Relaxed structures: PtSeTe

Films of PtSeTe with (11-20) faces were cut to different thicknesses. Each has the bulk's composition, and bare surfaces. The in-plane lattice was held at the bulk's, and all atoms relaxed.

PtSeTe (P3m1), relaxed in PBEsol (Quantum ESPRESSO):
{"group": "P3m1", "cell": {"a": 3.92, "c": 4.915}, "sites": [["Pt", "1c", "2/3", "1/3", 0.9881], ["Se", "1a", 0, 0, 0.7396], ["Te", "1b", "1/3", "2/3", 0.2723]]}

The (11-20) surface of PtSeTe (P3m1), 3.9 Å film, relaxed in PBEsol (Quantum ESPRESSO):
6
Lattice="4.9145 0 0 0 6.7893 0 0 0 14.9623" pbc="T T F"
Te 3.474 2.833 5.985
Se 1.526 6.221 7.29
Pt 4.829 1.13 7.471
Pt 4.829 4.525 7.492
Se 1.526 2.826 7.673
Te 3.474 6.228 8.977

The (11-20) surface of PtSeTe (P3m1), 5.9 Å film, relaxed in PBEsol (Quantum ESPRESSO):
9
Lattice="4.9145 0 0 0 6.7893 0 0 0 16.9246" pbc="T T F"
Te 3.572 3.255 6.572
Pt 0.085 1.107 6.727
Se 1.283 5.795 6.658
Se 1.465 2.406 8.462
Pt 0.03 4.547 8.462
Te 3.367 6.681 8.462
Pt 0.085 1.107 10.197
Se 1.283 5.795 10.266
Te 3.572 3.255 10.353

The (11-20) surface of PtSeTe (P3m1), 7.8 Å film, relaxed in PBEsol (Quantum ESPRESSO):
12
Lattice="4.9145 0 0 0 6.7893 0 0 0 18.8869" pbc="T T F"
Te 3.79 3.348 6.449
Se 1.146 5.715 6.59
Pt 0.094 1.09 6.745
Se 1.326 2.371 8.526
Pt 0.026 4.538 8.531
Te 3.447 6.701 8.499
Pt 0.026 1.143 10.356
Te 3.447 3.306 10.387
Se 1.326 5.766 10.361
Pt 0.094 4.484 12.142
Se 1.146 2.321 12.297
Te 3.79 6.743 12.438

The (11-20) surface of PtSeTe (P3m1), 9.8 Å film, relaxed in PBEsol (Quantum ESPRESSO):
15
Lattice="4.9145 0 0 0 6.7893 0 0 0 20.8492" pbc="T T F"
Te 3.547 3.211 6.648
Se 1.326 5.822 6.708
Pt 0.087 1.101 6.895
Se 1.467 2.459 8.44
Pt 0.042 4.542 8.456
Te 3.377 6.646 8.464
Pt 0.043 1.101 10.425
Te 3.623 3.323 10.425
Se 1.213 5.723 10.425
Se 1.467 2.459 12.409
Pt 0.042 4.542 12.394
Te 3.377 6.646 12.386
Pt 0.087 1.101 13.954
Se 1.326 5.822 14.141
Te 3.547 3.211 14.201
